Relaxed structures: SbO2IF8

Hydrostatic pressure was applied to SbO2IF8. The atoms and the lattice relaxed at each pressure.

SbO2IF8 (P21/c), relaxed in r2SCAN+D3(BJ) (our DFT code) (doubtful):
{"group": "P2_1/c", "cell": {"a": 5.522, "b": 9.799, "c": 12.352, "beta": 100.96}, "sites": [["F", "4e", 0.0271, 0.6344, 0.7513], ["F", "4e", 0.0595, 0.5762, 0.1479], ["F", "4e", 0.1228, 0.0892, 0.1809], ["F", "4e", 0.2318, 0.17, 0.5535], ["F", "4e", 0.2319, 0.6836, 0.5495], ["F", "4e", 0.3041, 0.0946, 0.9508], ["F", "4e", 0.3914, 0.668, 0.3526], ["F", "4e", 0.4707, 0.568, 0.7566], ["I", "4e", 0.2202, 0.0069, 0.3146], ["O", "4e", 0.2944, 0.5857, 0.9434], ["O", "4e", 0.4018, 0.1578, 0.3594], ["Sb", "4e", 0.4977, 0.243, 0.0077]]}

SbO2IF8 (P21/c), relaxed in rVV10 (our DFT code):
{"group": "P2_1/c", "cell": {"a": 5.535, "b": 9.899, "c": 12.485, "beta": 100.79}, "sites": [["F", "4e", 0.0185, 0.6362, 0.7502], ["F", "4e", 0.0684, 0.5798, 0.1486], ["F", "4e", 0.1203, 0.0896, 0.1772], ["F", "4e", 0.2263, 0.1706, 0.5536], ["F", "4e", 0.2277, 0.6807, 0.5499], ["F", "4e", 0.2998, 0.0906, 0.9515], ["F", "4e", 0.3885, 0.6664, 0.3504], ["F", "4e", 0.4744, 0.5709, 0.7555], ["I", "4e", 0.2178, 0.0073, 0.3138], ["O", "4e", 0.2905, 0.5843, 0.9456], ["O", "4e", 0.4055, 0.161, 0.3567], ["Sb", "4e", 0.497, 0.2402, 0.0085]]}

SbO2IF8 (P21/c), relaxed in r2SCAN+D3(BJ)-ATM (our DFT code):
{"group": "P2_1/c", "cell": {"a": 5.539, "b": 9.822, "c": 12.378, "beta": 100.99}, "sites": [["F", "4e", 0.0284, 0.6341, 0.7515], ["F", "4e", 0.0581, 0.5758, 0.1476], ["F", "4e", 0.1233, 0.0893, 0.1816], ["F", "4e", 0.2325, 0.1699, 0.5534], ["F", "4e", 0.2329, 0.6843, 0.5494], ["F", "4e", 0.3046, 0.0954, 0.9507], ["F", "4e", 0.3917, 0.6683, 0.353], ["F", "4e", 0.4705, 0.5676, 0.7569], ["I", "4e", 0.2208, 0.0069, 0.3149], ["O", "4e", 0.295, 0.5857, 0.9434], ["O", "4e", 0.4018, 0.1575, 0.3597], ["Sb", "4e", 0.4975, 0.2434, 0.0077]]}

SbO2IF8 (P21/c), relaxed in HSE06+D3(BJ) (our DFT code):
{"group": "P2_1/c", "cell": {"a": 5.621, "b": 9.954, "c": 12.49, "beta": 101.31}, "sites": [["F", "4e", 0.0343, 0.6299, 0.7522], ["F", "4e", 0.0497, 0.5731, 0.1453], ["F", "4e", 0.1245, 0.091, 0.1864], ["F", "4e", 0.2382, 0.6896, 0.5489], ["F", "4e", 0.2388, 0.1691, 0.5541], ["F", "4e", 0.3073, 0.1015, 0.9501], ["F", "4e", 0.3924, 0.6701, 0.3552], ["F", "4e", 0.466, 0.5635, 0.7579], ["I", "4e", 0.2228, 0.0074, 0.3166], ["O", "4e", 0.2982, 0.5861, 0.9416], ["O", "4e", 0.4006, 0.1541, 0.3628], ["Sb", "4e", 0.4976, 0.2463, 0.0079]]}

SbO2IF8 (P21/c), relaxed in LDA (SIESTA):
{"group": "P2_1/c", "cell": {"a": 5.186, "b": 9.417, "c": 11.884, "beta": 99.9}, "sites": [["F", "4e", 0.004, 0.1492, 0.7518], ["F", "4e", 0.0973, 0.5888, 0.1526], ["F", "4e", 0.1133, 0.0844, 0.1612], ["F", "4e", 0.2054, 0.6689, 0.5533], ["F", "4e", 0.2083, 0.1714, 0.5509], ["F", "4e", 0.2896, 0.0738, 0.9509], ["F", "4e", 0.3807, 0.6654, 0.3421], ["F", "4e", 0.4927, 0.5821, 0.7529], ["I", "4e", 0.2108, 0.0059, 0.3098], ["O", "4e", 0.2818, 0.5821, 0.9547], ["O", "4e", 0.4148, 0.1728, 0.3468], ["Sb", "4e", 0.4987, 0.2316, 0.0076]]}

SbO2IF8 (P21/c), at 2 GPa, relaxed in r2SCAN+D3(BJ) (our DFT code):
{"group": "P2_1/c", "cell": {"a": 5.313, "b": 9.549, "c": 12.007, "beta": 100.29}, "sites": [["F", "4e", 0.016, 0.6414, 0.7501], ["F", "4e", 0.0766, 0.5781, 0.151], ["F", "4e", 0.116, 0.085, 0.1725], ["F", "4e", 0.2204, 0.6768, 0.5516], ["F", "4e", 0.2205, 0.1717, 0.5535], ["F", "4e", 0.2973, 0.086, 0.9506], ["F", "4e", 0.3895, 0.6654, 0.3491], ["F", "4e", 0.477, 0.5732, 0.7539], ["I", "4e", 0.2141, 0.0054, 0.3113], ["O", "4e", 0.2904, 0.5851, 0.9452], ["O", "4e", 0.3989, 0.1619, 0.3543], ["Sb", "4e", 0.4974, 0.2388, 0.0066]]}

SbO2IF8 (P21/c), at 2 GPa, relaxed in rVV10 (our DFT code):
{"group": "P2_1/c", "cell": {"a": 5.342, "b": 9.664, "c": 12.154, "beta": 100.12}, "sites": [["F", "4e", 0.0092, 0.6434, 0.7494], ["F", "4e", 0.084, 0.5809, 0.1514], ["F", "4e", 0.1143, 0.085, 0.1693], ["F", "4e", 0.2156, 0.1721, 0.5534], ["F", "4e", 0.2168, 0.6747, 0.5521], ["F", "4e", 0.2935, 0.0828, 0.9509], ["F", "4e", 0.3872, 0.6644, 0.3475], ["F", "4e", 0.4812, 0.5758, 0.7532], ["I", "4e", 0.2126, 0.0056, 0.3109], ["O", "4e", 0.2877, 0.5837, 0.9475], ["O", "4e", 0.4023, 0.1647, 0.3517], ["Sb", "4e", 0.4966, 0.2365, 0.0072]]}

SbO2IF8 (P21/c), at 2 GPa, relaxed in r2SCAN+D3(BJ)-ATM (our DFT code):
{"group": "P2_1/c", "cell": {"a": 5.321, "b": 9.561, "c": 12.024, "beta": 100.31}, "sites": [["F", "4e", 0.0165, 0.641, 0.7501], ["F", "4e", 0.0758, 0.578, 0.1509], ["F", "4e", 0.1164, 0.0853, 0.1729], ["F", "4e", 0.2209, 0.1716, 0.5536], ["F", "4e", 0.221, 0.6771, 0.5514], ["F", "4e", 0.2976, 0.0865, 0.9507], ["F", "4e", 0.3897, 0.6655, 0.3493], ["F", "4e", 0.4767, 0.5728, 0.754], ["I", "4e", 0.2144, 0.0056, 0.3115], ["O", "4e", 0.2906, 0.5852, 0.9451], ["O", "4e", 0.3991, 0.1617, 0.3546], ["Sb", "4e", 0.4974, 0.239, 0.0067]]}

SbO2IF8 (P21/c), at 2 GPa, relaxed in HSE06+D3(BJ) (our DFT code):
{"group": "P2_1/c", "cell": {"a": 5.363, "b": 9.627, "c": 12.084, "beta": 100.55}, "sites": [["F", "4e", 0.0201, 0.638, 0.7507], ["F", "4e", 0.0704, 0.5764, 0.1496], ["F", "4e", 0.1169, 0.0865, 0.1763], ["F", "4e", 0.2249, 0.1709, 0.5539], ["F", "4e", 0.225, 0.68, 0.5508], ["F", "4e", 0.299, 0.0903, 0.9507], ["F", "4e", 0.3906, 0.6667, 0.3506], ["F", "4e", 0.4729, 0.5701, 0.7548], ["I", "4e", 0.2154, 0.006, 0.3126], ["O", "4e", 0.2925, 0.5857, 0.9436], ["O", "4e", 0.398, 0.1594, 0.3568], ["Sb", "4e", 0.4972, 0.2408, 0.0069]]}

SbO2IF8 (P21/c), at 4 GPa, relaxed in r2SCAN+D3(BJ) (our DFT code):
{"group": "P2_1/c", "cell": {"a": 5.203, "b": 9.407, "c": 11.812, "beta": 99.88}, "sites": [["F", "4e", 0.0099, 0.6446, 0.7494], ["F", "4e", 0.085, 0.5796, 0.1521], ["F", "4e", 0.113, 0.0837, 0.1682], ["F", "4e", 0.2129, 0.6736, 0.5525], ["F", "4e", 0.2152, 0.1722, 0.5539], ["F", "4e", 0.2945, 0.0815, 0.9506], ["F", "4e", 0.388, 0.6645, 0.3469], ["F", "4e", 0.4805, 0.5756, 0.7523], ["I", "4e", 0.2111, 0.0051, 0.3097], ["O", "4e", 0.2884, 0.5845, 0.9463], ["O", "4e", 0.398, 0.1644, 0.3518], ["Sb", "4e", 0.4981, 0.2368, 0.0062]]}

SbO2IF8 (P21/c), at 4 GPa, relaxed in rVV10 (our DFT code):
{"group": "P2_1/c", "cell": {"a": 5.239, "b": 9.527, "c": 11.958, "beta": 99.72}, "sites": [["F", "4e", 0.0037, 0.6465, 0.7488], ["F", "4e", 0.0919, 0.5821, 0.1522], ["F", "4e", 0.1114, 0.0837, 0.1652], ["F", "4e", 0.2096, 0.672, 0.553], ["F", "4e", 0.2107, 0.1725, 0.5538], ["F", "4e", 0.291, 0.0786, 0.9508], ["F", "4e", 0.3856, 0.6639, 0.3453], ["F", "4e", 0.4846, 0.578, 0.7516], ["I", "4e", 0.2098, 0.0053, 0.3093], ["O", "4e", 0.2862, 0.5829, 0.9486], ["O", "4e", 0.4009, 0.1672, 0.3493], ["Sb", "4e", 0.4973, 0.2347, 0.0067]]}

SbO2IF8 (P21/c), at 4 GPa, relaxed in r2SCAN+D3(BJ)-ATM (our DFT code):
{"group": "P2_1/c", "cell": {"a": 5.21, "b": 9.418, "c": 11.825, "beta": 99.9}, "sites": [["F", "4e", 0.0103, 0.6443, 0.7495], ["F", "4e", 0.0845, 0.5795, 0.152], ["F", "4e", 0.1131, 0.0838, 0.1685], ["F", "4e", 0.2135, 0.6738, 0.5524], ["F", "4e", 0.2155, 0.1722, 0.5539], ["F", "4e", 0.2946, 0.0819, 0.9506], ["F", "4e", 0.3882, 0.6646, 0.3471], ["F", "4e", 0.4802, 0.5754, 0.7524], ["I", "4e", 0.2113, 0.0051, 0.3098], ["O", "4e", 0.2886, 0.5845, 0.9462], ["O", "4e", 0.398, 0.1642, 0.352], ["Sb", "4e", 0.4979, 0.2369, 0.0062]]}

SbO2IF8 (P21/c), at 4 GPa, relaxed in HSE06+D3(BJ) (our DFT code):
{"group": "P2_1/c", "cell": {"a": 5.237, "b": 9.46, "c": 11.866, "beta": 100.1}, "sites": [["F", "4e", 0.0134, 0.642, 0.75], ["F", "4e", 0.0799, 0.5781, 0.1512], ["F", "4e", 0.1135, 0.0845, 0.1713], ["F", "4e", 0.217, 0.6758, 0.5518], ["F", "4e", 0.2186, 0.1716, 0.5539], ["F", "4e", 0.2957, 0.0848, 0.9507], ["F", "4e", 0.3892, 0.6655, 0.3483], ["F", "4e", 0.477, 0.5733, 0.7531], ["I", "4e", 0.2121, 0.0054, 0.3106], ["O", "4e", 0.29, 0.5851, 0.9449], ["O", "4e", 0.397, 0.1622, 0.3537], ["Sb", "4e", 0.4978, 0.2383, 0.0063]]}

SbO2IF8 (P21/c), at 6 GPa, relaxed in r2SCAN+D3(BJ) (our DFT code):
{"group": "P2_1/c", "cell": {"a": 5.127, "b": 9.305, "c": 11.671, "beta": 99.58}, "sites": [["F", "4e", 0.0058, 0.6468, 0.749], ["F", "4e", 0.0909, 0.5805, 0.1526], ["F", "4e", 0.1108, 0.0831, 0.1653], ["F", "4e", 0.2074, 0.6717, 0.5532], ["F", "4e", 0.2116, 0.1725, 0.5543], ["F", "4e", 0.2927, 0.0783, 0.9505], ["F", "4e", 0.3868, 0.6642, 0.3453], ["F", "4e", 0.4829, 0.5772, 0.7512], ["I", "4e", 0.209, 0.0049, 0.3086], ["O", "4e", 0.2874, 0.5839, 0.9471], ["O", "4e", 0.397, 0.1663, 0.35], ["Sb", "4e", 0.4985, 0.2354, 0.0059]]}

SbO2IF8 (P21/c), at 6 GPa, relaxed in rVV10 (our DFT code):
{"group": "P2_1/c", "cell": {"a": 5.166, "b": 9.425, "c": 11.815, "beta": 99.43}, "sites": [["F", "4e", 0.0001, 0.6487, 0.7484], ["F", "4e", 0.0972, 0.583, 0.1525], ["F", "4e", 0.1095, 0.0833, 0.1625], ["F", "4e", 0.2041, 0.6703, 0.5536], ["F", "4e", 0.2076, 0.1727, 0.5541], ["F", "4e", 0.2895, 0.0757, 0.9506], ["F", "4e", 0.3842, 0.6637, 0.3438], ["F", "4e", 0.4872, 0.5794, 0.7506], ["I", "4e", 0.2079, 0.0051, 0.3083], ["O", "4e", 0.2854, 0.5823, 0.9495], ["O", "4e", 0.3998, 0.169, 0.3476], ["Sb", "4e", 0.4979, 0.2335, 0.0064]]}

SbO2IF8 (P21/c), at 6 GPa, relaxed in r2SCAN+D3(BJ)-ATM (our DFT code):
{"group": "P2_1/c", "cell": {"a": 5.132, "b": 9.314, "c": 11.682, "beta": 99.6}, "sites": [["F", "4e", 0.0061, 0.6466, 0.7491], ["F", "4e", 0.0904, 0.5805, 0.1525], ["F", "4e", 0.1109, 0.0831, 0.1656], ["F", "4e", 0.2079, 0.6718, 0.5531], ["F", "4e", 0.2119, 0.1725, 0.5543], ["F", "4e", 0.2928, 0.0787, 0.9505], ["F", "4e", 0.3869, 0.6643, 0.3455], ["F", "4e", 0.4827, 0.577, 0.7512], ["I", "4e", 0.2092, 0.0049, 0.3087], ["O", "4e", 0.2875, 0.5839, 0.947], ["O", "4e", 0.3971, 0.1661, 0.3502], ["Sb", "4e", 0.4985, 0.2355, 0.0059]]}

SbO2IF8 (P21/c), at 6 GPa, relaxed in HSE06+D3(BJ) (our DFT code):
{"group": "P2_1/c", "cell": {"a": 5.153, "b": 9.344, "c": 11.71, "beta": 99.75}, "sites": [["F", "4e", 0.0087, 0.6445, 0.7496], ["F", "4e", 0.0865, 0.5794, 0.1519], ["F", "4e", 0.1113, 0.0836, 0.1679], ["F", "4e", 0.211, 0.6734, 0.5526], ["F", "4e", 0.2146, 0.1719, 0.5542], ["F", "4e", 0.2939, 0.0812, 0.9508], ["F", "4e", 0.388, 0.665, 0.3465], ["F", "4e", 0.4796, 0.5753, 0.7519], ["I", "4e", 0.2097, 0.0051, 0.3094], ["O", "4e", 0.2886, 0.5845, 0.9459], ["O", "4e", 0.3962, 0.1643, 0.3517], ["Sb", "4e", 0.4983, 0.2368, 0.006]]}

SbO2IF8 (P21/c), at 8 GPa, relaxed in r2SCAN+D3(BJ) (our DFT code) (doubtful):
{"group": "P2_1/c", "cell": {"a": 5.067, "b": 9.222, "c": 11.559, "beta": 99.35}, "sites": [["F", "4e", 0.0027, 0.6484, 0.7487], ["F", "4e", 0.0953, 0.5813, 0.1528], ["F", "4e", 0.1092, 0.0829, 0.1631], ["F", "4e", 0.2029, 0.6703, 0.5537], ["F", "4e", 0.209, 0.1726, 0.5546], ["F", "4e", 0.2915, 0.0759, 0.9504], ["F", "4e", 0.3858, 0.664, 0.344], ["F", "4e", 0.485, 0.5783, 0.7503], ["I", "4e", 0.2074, 0.0048, 0.3078], ["O", "4e", 0.2867, 0.5833, 0.9478], ["O", "4e", 0.3963, 0.1678, 0.3487], ["Sb", "4e", 0.4991, 0.2343, 0.0057]]}

SbO2IF8 (P21/c), at 8 GPa, relaxed in rVV10 (our DFT code):
{"group": "P2_1/c", "cell": {"a": 5.109, "b": 9.341, "c": 11.701, "beta": 99.2}, "sites": [["F", "4e", 0.0025, 0.1504, 0.752], ["F", "4e", 0.1014, 0.5835, 0.1526], ["F", "4e", 0.1082, 0.0831, 0.1604], ["F", "4e", 0.1997, 0.6691, 0.5542], ["F", "4e", 0.2053, 0.1728, 0.5545], ["F", "4e", 0.2886, 0.0733, 0.9505], ["F", "4e", 0.3831, 0.6637, 0.3425], ["F", "4e", 0.4893, 0.5803, 0.7497], ["I", "4e", 0.2065, 0.005, 0.3076], ["O", "4e", 0.285, 0.5817, 0.9502], ["O", "4e", 0.3988, 0.1706, 0.3464], ["Sb", "4e", 0.4985, 0.2325, 0.0061]]}

SbO2IF8 (P21/c), at 8 GPa, relaxed in r2SCAN+D3(BJ)-ATM (our DFT code):
{"group": "P2_1/c", "cell": {"a": 5.073, "b": 9.231, "c": 11.569, "beta": 99.36}, "sites": [["F", "4e", 0.003, 0.6483, 0.7487], ["F", "4e", 0.0949, 0.5812, 0.1528], ["F", "4e", 0.1094, 0.0829, 0.1633], ["F", "4e", 0.2033, 0.6704, 0.5536], ["F", "4e", 0.2093, 0.1726, 0.5546], ["F", "4e", 0.2916, 0.0761, 0.9504], ["F", "4e", 0.3858, 0.6641, 0.3442], ["F", "4e", 0.4848, 0.5782, 0.7504], ["I", "4e", 0.2076, 0.0048, 0.3079], ["O", "4e", 0.2867, 0.5834, 0.9477], ["O", "4e", 0.3964, 0.1676, 0.3489], ["Sb", "4e", 0.499, 0.2345, 0.0057]]}

SbO2IF8 (P21/c), at 8 GPa, relaxed in HSE06+D3(BJ) (our DFT code):
{"group": "P2_1/c", "cell": {"a": 5.088, "b": 9.252, "c": 11.588, "beta": 99.49}, "sites": [["F", "4e", 0.0054, 0.6464, 0.7493], ["F", "4e", 0.0914, 0.5803, 0.1523], ["F", "4e", 0.1097, 0.083, 0.1655], ["F", "4e", 0.2062, 0.6717, 0.5531], ["F", "4e", 0.2115, 0.1721, 0.5545], ["F", "4e", 0.2925, 0.0783, 0.9507], ["F", "4e", 0.3872, 0.6646, 0.3451], ["F", "4e", 0.4818, 0.5767, 0.751], ["I", "4e", 0.208, 0.005, 0.3085], ["O", "4e", 0.2878, 0.5839, 0.9466], ["O", "4e", 0.3956, 0.166, 0.3502], ["Sb", "4e", 0.4988, 0.2355, 0.0057]]}

SbO2IF8 (P21/c), at 8 GPa, relaxed in LDA (SIESTA):
{"group": "P2_1/c", "cell": {"a": 4.954, "b": 9.088, "c": 11.448, "beta": 99.02}, "sites": [["F", "4e", 0.0153, 0.1567, 0.7541], ["F", "4e", 0.1078, 0.085, 0.1533], ["F", "4e", 0.1164, 0.5889, 0.1522], ["F", "4e", 0.1882, 0.6645, 0.557], ["F", "4e", 0.1981, 0.1728, 0.5528], ["F", "4e", 0.2849, 0.0632, 0.9493], ["F", "4e", 0.3747, 0.6656, 0.3369], ["F", "4e", 0.4972, 0.0843, 0.7507], ["I", "4e", 0.2044, 0.0051, 0.3068], ["O", "4e", 0.2815, 0.5802, 0.9574], ["O", "4e", 0.4063, 0.1798, 0.3422], ["Sb", "4e", 0.4992, 0.7266, 0.4932]]}
